Relaxed structures: KAs4O6I

Biaxial strain was applied to KAs4O6I in the (0001) plane. Positive strain is tensile. The atoms and the rest of the lattice relaxed, so that the only stress is the imposed one.

KAs4O6I (P6/mmm), +0.5% biaxial strain in the (0001) plane, relaxed in PBE (VASP):
{"group": "P6/mmm", "cell": {"a": 5.393, "c": 9.565}, "sites": [["As", "4h", "1/3", "2/3", 0.213], ["I", "1a", 0, 0, 0], ["K", "1b", 0, 0, 0.5], ["O", "6i", 0, 0.5, 0.3167]]}

KAs4O6I (P6/mmm), +1% biaxial strain in the (0001) plane, relaxed in PBE (VASP):
{"group": "P6/mmm", "cell": {"a": 5.42, "c": 9.536}, "sites": [["As", "4h", "1/3", "2/3", 0.213], ["I", "1a", 0, 0, 0], ["K", "1b", 0, 0, 0.5], ["O", "6i", 0, 0.5, 0.3164]]}

KAs4O6I (P6/mmm), +1.5% biaxial strain in the (0001) plane, relaxed in PBE (VASP):
{"group": "P6/mmm", "cell": {"a": 5.447, "c": 9.508}, "sites": [["As", "4h", "1/3", "2/3", 0.213], ["I", "1a", 0, 0, 0], ["K", "1b", 0, 0, 0.5], ["O", "6i", 0, 0.5, 0.3162]]}

KAs4O6I (P6/mmm), +1.5% biaxial strain in the (0001) plane, other dimensions held, relaxed in PBE (VASP):
{"group": "P6/mmm", "cell": {"a": 5.447, "c": 9.597}, "sites": [["As", "4h", "1/3", "2/3", 0.2134], ["I", "1a", 0, 0, 0], ["K", "1b", 0, 0, 0.5], ["O", "6i", 0, 0.5, 0.3157]]}
